Relaxed structures: AlAs

Biaxial strain was applied to AlAs in the (110) plane. Positive strain is tensile. The atoms and the rest of the lattice relaxed, so that the only stress is the imposed one.

AlAs (F-43m), relaxed in PBE+D4 (VASP):
{"group": "F-43m", "cell": {"a": 5.668}, "sites": [["Al", "4a", 0, 0, 0], ["As", "4c", 0.25, 0.25, 0.25]]}

AlAs (F-43m), -0.8% biaxial strain in the (110) plane, relaxed in PBEsol (Quantum ESPRESSO):
{"group": "Imm2", "cell": {"a": 3.98, "b": 4.033, "c": 5.628}, "sites": [["Al", "2a", 0, 0, 0.0011], ["As", "2b", 0, 0.5, 0.2489]]}

AlAs (F-43m), -0.8% biaxial strain in the (110) plane, relaxed in PBE+D4 (VASP):
{"group": "Imm2", "cell": {"a": 3.976, "b": 4.029, "c": 5.623}, "sites": [["Al", "2a", 0, 0, 0.0011], ["As", "2b", 0, 0.5, 0.2489]]}

AlAs (F-43m), -1.6% biaxial strain in the (110) plane, relaxed in PBEsol (Quantum ESPRESSO):
{"group": "Imm2", "cell": {"a": 3.948, "b": 4.055, "c": 5.583}, "sites": [["Al", "2a", 0, 0, 0.0022], ["As", "2b", 0, 0.5, 0.2478]]}

AlAs (F-43m), -1.6% biaxial strain in the (110) plane, relaxed in PBE+D4 (VASP):
{"group": "Imm2", "cell": {"a": 3.944, "b": 4.051, "c": 5.577}, "sites": [["Al", "2a", 0, 0, 0.9977], ["As", "2b", 0, 0.5, 0.7523]]}

AlAs (F-43m), -2.4% biaxial strain in the (110) plane, relaxed in PBEsol (Quantum ESPRESSO):
{"group": "Imm2", "cell": {"a": 3.916, "b": 4.079, "c": 5.538}, "sites": [["Al", "2a", 0, 0, 0.9965], ["As", "2b", 0, 0.5, 0.7535]]}

AlAs (F-43m), -2.4% biaxial strain in the (110) plane, relaxed in PBE+D4 (VASP):
{"group": "Imm2", "cell": {"a": 3.912, "b": 4.075, "c": 5.532}, "sites": [["Al", "2a", 0, 0, 0.0036], ["As", "2b", 0, 0.5, 0.2464]]}

AlAs (F-43m), -2.4% biaxial strain in the (110) plane, relaxed in r2SCAN (VASP):
{"group": "Imm2", "cell": {"a": 3.917, "b": 4.076, "c": 5.54}, "sites": [["Al", "2a", 0, 0, 0.0032], ["As", "2b", 0, 0.5, 0.2468]]}

AlAs (F-43m), -2.4% biaxial strain in the (110) plane, other dimensions held, relaxed in PBEsol (Quantum ESPRESSO):
{"group": "Imm2", "cell": {"a": 3.916, "b": 4.012, "c": 5.538}, "sites": [["Al", "2a", 0, 0, 0.9979], ["As", "2b", 0, 0.5, 0.7521]]}
